Relaxed structures from a DFT study of Br on Ge's site in Ge (Fd-3m)

They can include metastable forms, forms that only their symmetry keeps from distorting, and reference structures, such as a clean host or a free molecule. Many lattices were held, and may come from another functional.

A supercell with the defect (1 Br and 63 Ge atoms, charge +1), relaxed in r2SCAN:
64
Lattice="0 0 11.3609 0 -11.3609 0 11.3609 0 0" pbc="T T T"
Br 0.708 -10.65 0.707
Ge 6.39 -10.65 0.709
Ge 3.582 -7.777 0.736
Ge 9.198 -7.777 0.685
Ge 0.709 -4.969 0.709
Ge 6.389 -4.971 0.709
Ge 3.582 -2.162 0.685
Ge 9.197 -2.162 0.734
Ge 4.986 -9.23 2.13
Ge 2.13 -6.373 2.13
Ge 7.798 -6.378 2.138
Ge 4.983 -3.562 2.137
Ge 10.65 -3.564 2.13
Ge 7.795 -0.709 2.13
Ge 10.473 -9.05 2.309
Ge 2.31 -0.888 2.31
Ge 9.198 -10.673 3.582
Ge 3.583 -10.624 3.583
Ge 0.736 -7.776 3.584
Ge 6.393 -7.806 3.554
Ge 3.554 -4.966 3.554
Ge 9.226 -4.972 3.553
Ge 0.684 -2.161 3.583
Ge 6.388 -2.133 3.553
Ge 2.131 -9.229 4.986
Ge 7.798 -9.222 4.982
Ge 4.97 -6.389 4.97
Ge 10.642 -6.377 4.982
Ge 2.138 -3.561 4.982
Ge 7.809 -3.55 4.97
Ge 4.983 -0.718 4.982
Ge 10.649 -0.709 4.985
Ge 6.39 -10.65 6.39
Ge 0.709 -10.65 6.39
Ge 3.554 -7.806 6.393
Ge 9.225 -7.806 6.387
Ge 0.709 -4.97 6.39
Ge 6.389 -4.97 6.389
Ge 3.553 -2.133 6.387
Ge 9.225 -2.133 6.393
Ge 4.982 -9.222 7.798
Ge 10.649 -9.229 7.795
Ge 2.137 -6.378 7.798
Ge 7.808 -6.388 7.809
Ge 4.97 -3.551 7.809
Ge 10.642 -3.561 7.798
Ge 2.13 -0.709 7.795
Ge 7.797 -0.717 7.798
Ge 3.582 -10.674 9.199
Ge 9.197 -10.625 9.197
Ge 0.683 -7.777 9.198
Ge 6.387 -7.806 9.226
Ge 3.553 -4.972 9.226
Ge 9.225 -4.966 9.225
Ge 0.735 -2.162 9.197
Ge 6.392 -2.134 9.226
Ge 2.308 -9.05 10.472
Ge 10.469 -0.89 10.469
Ge 4.981 -6.378 10.642
Ge 10.648 -6.374 10.649
Ge 7.797 -3.562 10.643
Ge 4.985 -0.71 10.65
Ge 7.795 -9.229 10.65
Ge 2.13 -3.564 10.65

A supercell with the defect (1 Br and 215 Ge atoms, charge +1), relaxed in r2SCAN:
216
Lattice="0 0 17.0413 0 -17.0413 0 17.0413 0 0" pbc="T T T"
Ge 6.408 -16.335 0.707
Ge 12.054 -16.333 0.708
Ge 3.592 -13.454 0.731
Ge 9.232 -13.488 0.709
Ge 14.867 -13.448 0.673
Ge 0.711 -10.635 0.708
Ge 6.41 -10.638 0.712
Ge 12.058 -10.638 0.703
Ge 3.557 -7.811 0.709
Ge 9.233 -7.812 0.71
Ge 14.909 -7.812 0.709
Ge 0.713 -4.988 0.706
Ge 6.404 -4.984 0.704
Ge 12.058 -4.99 0.711
Ge 3.584 -2.163 0.688
Ge 14.874 -2.172 0.729
Ge 9.232 -2.137 0.709
Br 0.629 -16.25 0.792
Ge 4.994 -14.914 2.128
Ge 10.644 -14.907 2.134
Ge 7.816 -12.066 2.133
Ge 2.135 -12.048 2.126
Ge 13.468 -12.047 2.138
Ge 4.977 -9.226 2.131
Ge 10.645 -9.224 2.134
Ge 16.328 -9.224 2.134
Ge 2.134 -6.396 2.134
Ge 7.816 -6.395 2.134
Ge 13.487 -6.395 2.132
Ge 4.991 -3.569 2.138
Ge 10.646 -3.557 2.13
Ge 16.333 -3.573 2.127
Ge 7.817 -0.713 2.134
Ge 13.467 -0.715 2.125
Ge 16.118 -14.698 2.344
Ge 2.313 -0.891 2.327
Ge 14.867 -16.368 3.594
Ge 3.592 -16.31 3.587
Ge 9.232 -16.332 3.553
Ge 6.4 -13.486 3.555
Ge 12.065 -13.489 3.552
Ge 0.746 -13.447 3.595
Ge 3.56 -10.643 3.554
Ge 9.233 -10.649 3.552
Ge 14.91 -10.645 3.552
Ge 0.712 -7.812 3.553
Ge 6.395 -7.811 3.551
Ge 12.07 -7.812 3.551
Ge 3.553 -4.975 3.552
Ge 9.232 -4.975 3.551
Ge 14.907 -4.98 3.554
Ge 0.69 -2.171 3.586
Ge 6.396 -2.132 3.551
Ge 12.063 -2.14 3.554
Ge 2.135 -14.916 4.994
Ge 7.816 -14.908 4.976
Ge 13.467 -14.904 4.994
Ge 4.973 -12.069 4.972
Ge 10.648 -12.065 4.976
Ge 16.325 -12.047 4.995
Ge 2.132 -9.226 4.975
Ge 7.811 -9.229 4.973
Ge 13.486 -9.227 4.976
Ge 4.974 -6.392 4.973
Ge 10.65 -6.391 4.973
Ge 16.329 -6.395 4.975
Ge 2.139 -3.57 4.995
Ge 7.813 -3.553 4.973
Ge 13.489 -3.553 4.972
Ge 4.993 -0.717 4.996
Ge 10.646 -0.712 4.974
Ge 16.336 -0.715 4.993
Ge 0.712 -16.333 6.406
Ge 6.41 -16.329 6.404
Ge 12.058 -16.339 6.404
Ge 3.56 -13.487 6.399
Ge 9.233 -13.489 6.393
Ge 14.91 -13.49 6.397
Ge 6.394 -10.65 6.391
Ge 12.072 -10.651 6.39
Ge 0.718 -10.637 6.405
Ge 3.554 -7.81 6.393
Ge 9.232 -7.812 6.391
Ge 14.91 -7.812 6.392
Ge 0.709 -4.989 6.402
Ge 6.393 -4.972 6.39
Ge 12.071 -4.973 6.391
Ge 3.553 -2.132 6.396
Ge 9.231 -2.133 6.393
Ge 14.907 -2.14 6.398
Ge 4.977 -14.91 7.816
Ge 10.645 -14.908 7.817
Ge 16.328 -14.907 7.817
Ge 2.132 -12.067 7.816
Ge 7.811 -12.068 7.812
Ge 13.486 -12.066 7.814
Ge 4.972 -9.23 7.811
Ge 10.65 -9.23 7.811
Ge 16.328 -9.224 7.817
Ge 2.132 -6.395 7.819
Ge 7.811 -6.391 7.811
Ge 13.488 -6.391 7.811
Ge 4.974 -3.553 7.813
Ge 10.65 -3.552 7.811
Ge 16.331 -3.557 7.815
Ge 2.133 -0.713 7.819
Ge 7.816 -0.712 7.82
Ge 13.488 -0.712 7.815
Ge 3.557 -16.332 9.23
Ge 9.233 -16.332 9.229
Ge 14.909 -16.332 9.23
Ge 0.712 -13.489 9.23
Ge 6.395 -13.49 9.23
Ge 12.07 -13.49 9.229
Ge 9.232 -10.65 9.229
Ge 3.554 -10.648 9.231
Ge 14.91 -10.649 9.229
Ge 0.711 -7.812 9.229
Ge 6.393 -7.812 9.229
Ge 12.071 -7.812 9.229
Ge 3.554 -4.974 9.229
Ge 9.232 -4.973 9.229
Ge 14.91 -4.975 9.229
Ge 0.711 -2.137 9.229
Ge 6.395 -2.134 9.229
Ge 12.069 -2.133 9.23
Ge 2.134 -14.907 10.645
Ge 7.816 -14.907 10.646
Ge 13.487 -14.909 10.646
Ge 4.974 -12.068 10.649
Ge 10.65 -12.068 10.65
Ge 16.329 -12.067 10.646
Ge 2.132 -9.222 10.646
Ge 13.488 -9.23 10.65
Ge 16.327 -6.396 10.646
Ge 2.131 -3.554 10.648
Ge 13.488 -3.554 10.648
Ge 4.974 -0.711 10.648
Ge 10.642 -0.712 10.646
Ge 16.327 -0.714 10.645
Ge 7.811 -9.23 10.651
Ge 4.972 -6.391 10.65
Ge 10.65 -6.391 10.65
Ge 7.811 -3.552 10.65
Ge 0.713 -16.335 12.053
Ge 6.404 -16.337 12.057
Ge 12.058 -16.33 12.051
Ge 3.553 -13.49 12.066
Ge 9.232 -13.49 12.066
Ge 14.907 -13.487 12.061
Ge 6.393 -10.652 12.069
Ge 12.071 -10.65 12.068
Ge 0.709 -10.639 12.052
Ge 3.554 -7.812 12.067
Ge 9.232 -7.812 12.069
Ge 14.91 -7.812 12.066
Ge 0.715 -4.985 12.057
Ge 6.395 -4.975 12.066
Ge 12.072 -4.973 12.068
Ge 3.558 -2.138 12.063
Ge 9.232 -2.135 12.066
Ge 14.909 -2.133 12.065
Ge 4.99 -14.903 13.472
Ge 10.646 -14.911 13.484
Ge 16.333 -14.914 13.469
Ge 7.813 -12.069 13.488
Ge 13.489 -12.069 13.489
Ge 2.139 -12.046 13.471
Ge 4.974 -9.228 13.488
Ge 10.65 -9.23 13.489
Ge 16.331 -9.227 13.485
Ge 2.131 -6.393 13.487
Ge 7.811 -6.391 13.489
Ge 13.488 -6.394 13.487
Ge 4.973 -3.554 13.488
Ge 10.648 -3.554 13.487
Ge 16.323 -3.571 13.471
Ge 2.13 -0.71 13.472
Ge 7.814 -0.712 13.487
Ge 13.465 -0.719 13.469
Ge 3.584 -16.354 14.878
Ge 9.232 -16.333 14.904
Ge 14.874 -16.312 14.869
Ge 0.69 -13.456 14.87
Ge 6.396 -13.49 14.91
Ge 12.063 -13.487 14.901
Ge 3.553 -10.645 14.91
Ge 9.231 -10.649 14.908
Ge 14.907 -10.643 14.901
Ge 0.711 -7.812 14.904
Ge 6.395 -7.812 14.907
Ge 12.069 -7.811 14.908
Ge 3.558 -4.978 14.903
Ge 9.232 -4.975 14.906
Ge 14.909 -4.977 14.908
Ge 0.732 -2.164 14.877
Ge 6.399 -2.139 14.903
Ge 12.065 -2.133 14.908
Ge 16.135 -0.892 16.149
Ge 2.313 -14.715 16.15
Ge 7.817 -14.907 16.328
Ge 13.467 -14.917 16.326
Ge 10.646 -12.068 16.33
Ge 4.993 -12.046 16.324
Ge 16.336 -12.048 16.327
Ge 2.133 -9.222 16.328
Ge 7.816 -9.222 16.329
Ge 13.488 -9.226 16.33
Ge 4.974 -6.394 16.33
Ge 10.642 -6.396 16.329
Ge 16.327 -6.397 16.327
Ge 2.13 -3.569 16.331
Ge 7.814 -3.554 16.33
Ge 13.465 -3.572 16.322
Ge 4.99 -0.71 16.331
Ge 10.643 -0.714 16.327

A supercell with the defect (1 Br and 63 Ge atoms, charge +1), relaxed in HSE06 with r2SCAN's correction to the forces for the k-mesh:
64
Lattice="0 0 11.3504 0 -11.3504 0 11.3504 0 0" pbc="T T T"
Br 0.71 -10.642 0.709
Ge 6.385 -10.642 0.709
Ge 3.581 -7.771 0.735
Ge 9.19 -7.771 0.682
Ge 0.71 -4.967 0.709
Ge 6.385 -4.967 0.709
Ge 3.581 -2.162 0.682
Ge 9.19 -2.162 0.735
Ge 4.981 -9.22 2.13
Ge 2.128 -6.368 2.13
Ge 7.791 -6.373 2.137
Ge 4.976 -3.557 2.137
Ge 10.639 -3.562 2.13
Ge 7.787 -0.71 2.13
Ge 10.465 -9.046 2.304
Ge 2.302 -0.883 2.304
Ge 9.19 -10.669 3.579
Ge 3.581 -10.615 3.579
Ge 0.737 -7.771 3.579
Ge 6.389 -7.8 3.55
Ge 3.552 -4.963 3.55
Ge 9.219 -4.97 3.55
Ge 0.684 -2.162 3.579
Ge 6.382 -2.133 3.55
Ge 2.128 -9.22 4.983
Ge 7.791 -9.214 4.978
Ge 4.966 -6.383 4.968
Ge 10.632 -6.373 4.978
Ge 2.135 -3.557 4.978
Ge 7.802 -3.547 4.968
Ge 4.976 -0.716 4.978
Ge 10.639 -0.71 4.983
Ge 0.71 -10.642 6.384
Ge 6.385 -10.642 6.384
Ge 3.552 -7.8 6.387
Ge 9.219 -7.8 6.38
Ge 0.71 -4.967 6.384
Ge 6.385 -4.967 6.384
Ge 3.552 -2.133 6.38
Ge 9.219 -2.133 6.387
Ge 4.976 -9.214 7.793
Ge 10.639 -9.22 7.788
Ge 2.135 -6.373 7.793
Ge 7.802 -6.383 7.803
Ge 10.632 -3.557 7.793
Ge 4.966 -3.547 7.803
Ge 2.128 -0.71 7.788
Ge 7.791 -0.716 7.793
Ge 3.581 -10.669 9.189
Ge 9.19 -10.615 9.189
Ge 0.684 -7.771 9.189
Ge 6.382 -7.8 9.217
Ge 3.552 -4.97 9.217
Ge 9.219 -4.963 9.217
Ge 0.737 -2.162 9.189
Ge 6.389 -2.133 9.217
Ge 2.302 -9.046 10.467
Ge 10.465 -0.883 10.467
Ge 7.787 -9.22 10.641
Ge 4.976 -6.373 10.634
Ge 10.639 -6.368 10.641
Ge 2.128 -3.562 10.641
Ge 7.791 -3.557 10.634
Ge 4.981 -0.71 10.641

A supercell with the defect (1 Br and 63 Ge atoms, charge +1), relaxed in PBEsol with r2SCAN's correction to the forces for the k-mesh:
64
Lattice="0 0 11.4023 0 -11.4023 0 11.4023 0 0" pbc="T T T"
Br 0.714 -10.691 0.712
Ge 6.415 -10.691 0.712
Ge 3.598 -7.806 0.742
Ge 9.232 -7.806 0.681
Ge 0.714 -4.989 0.712
Ge 6.415 -4.989 0.712
Ge 3.598 -2.172 0.681
Ge 9.232 -2.172 0.742
Ge 5.007 -9.262 2.14
Ge 2.138 -6.394 2.14
Ge 7.828 -6.402 2.149
Ge 4.998 -3.573 2.149
Ge 10.687 -3.582 2.14
Ge 7.819 -0.713 2.14
Ge 10.518 -9.093 2.31
Ge 2.308 -0.883 2.31
Ge 3.598 -10.66 3.596
Ge 9.232 -10.721 3.596
Ge 0.744 -7.806 3.596
Ge 6.418 -7.835 3.567
Ge 3.569 -4.986 3.567
Ge 9.26 -4.993 3.567
Ge 0.683 -2.172 3.596
Ge 6.411 -2.144 3.567
Ge 2.138 -9.262 5.009
Ge 7.828 -9.253 5
Ge 4.989 -6.412 4.991
Ge 10.678 -6.402 5
Ge 2.147 -3.573 5
Ge 7.837 -3.563 4.991
Ge 4.998 -0.722 5
Ge 10.687 -0.713 5.009
Ge 0.714 -10.691 6.413
Ge 6.415 -10.691 6.413
Ge 3.569 -7.835 6.416
Ge 9.26 -7.835 6.41
Ge 0.714 -4.989 6.413
Ge 6.415 -4.989 6.413
Ge 3.569 -2.144 6.41
Ge 9.26 -2.144 6.416
Ge 4.998 -9.253 7.829
Ge 10.687 -9.262 7.821
Ge 2.147 -6.402 7.829
Ge 7.837 -6.412 7.839
Ge 4.989 -3.563 7.839
Ge 10.678 -3.573 7.829
Ge 2.138 -0.713 7.821
Ge 7.828 -0.722 7.829
Ge 3.598 -10.721 9.23
Ge 9.232 -10.66 9.23
Ge 0.683 -7.806 9.23
Ge 0.744 -2.172 9.23
Ge 6.411 -7.835 9.258
Ge 3.569 -4.993 9.258
Ge 9.26 -4.986 9.258
Ge 6.418 -2.144 9.258
Ge 2.308 -9.093 10.52
Ge 10.518 -0.883 10.52
Ge 7.819 -9.262 10.689
Ge 4.998 -6.402 10.68
Ge 10.687 -6.394 10.689
Ge 2.138 -3.582 10.689
Ge 7.828 -3.573 10.68
Ge 5.007 -0.713 10.689
